Crystal record: BaLi2SnSe4 (I-42m)

This crystal was built from BaAg2SnSe4 (I222) by replacing Ag by Li.

How was it computed?
VASP relaxed the cell in PBE, with PBE PAW potentials (Li_sv, Se, Sn_d, Ba_sv), a 520 eV cutoff, Gaussian smearing of 0.02 eV. That geometry also served for the hybrid HSE06@PBE (GPAW). A copy was also relaxed with the machine-learned potential PET-OMat-S.

Computing times, on virtual CPUs of a shared server
Method | k-points | One run
PBE (VASP) | 5×5×5 | not given
r2SCAN (GPAW) | 5×5×5 | 4.9 min on 2 CPUs
HSE06@PBE (GPAW) | 3×3×3 | 79 s on 2 CPUs
PET-OMat-S | n/a | under 1 s on 1 CPU
One run is the wall time to compute the 8-atom cell from scratch, at fixed geometry with those k-points, plus any analysis of its bands, orbitals and charges, which differs between methods.

The HSE06@PBE k-mesh misses a band edge, which was reached by a step of 0.58 eV along the PBE bands.

Where are the atoms?
data_BaLi2SnSe4
_symmetry_space_group_name_H-M 'I-42m'
_symmetry_Int_Tables_number 121
_cell_length_a 7.163
_cell_length_b 7.163
_cell_length_c 8.693
_cell_angle_alpha 90
_cell_angle_beta 90
_cell_angle_gamma 90
loop_
_atom_site_label
_atom_site_fract_x
_atom_site_fract_y
_atom_site_fract_z
Se1 0.2046 0.2046 0.3268
Li1 0 0.5 0.25
Sn1 0 0 0.5
Ba1 0 0 0

What does the calculation predict?
Method | Band gap (eV) | Formation energy (eV/atom) | Volume per atom (Å³) | Bulk modulus (GPa)
PBE | 1.61 | −1.180 | 27.88 | n/a
HSE06@PBE | 2.49 | n/a | n/a | n/a
PET-OMat-S | n/a | −1.180 | 27.92 | 30

In PBE the gap is direct; the valence edge is mainly Se p; the conduction edge is mainly Sn s and Se p.

What has been measured?
The measured band gap is 2.18 eV (quoted by Chen et al., 2018), while HSE06@PBE gives 2.49 eV.

What is known of its stability?
At 0 K, PET-OMat-S finds no imaginary vibration in a supercell of 64 atoms.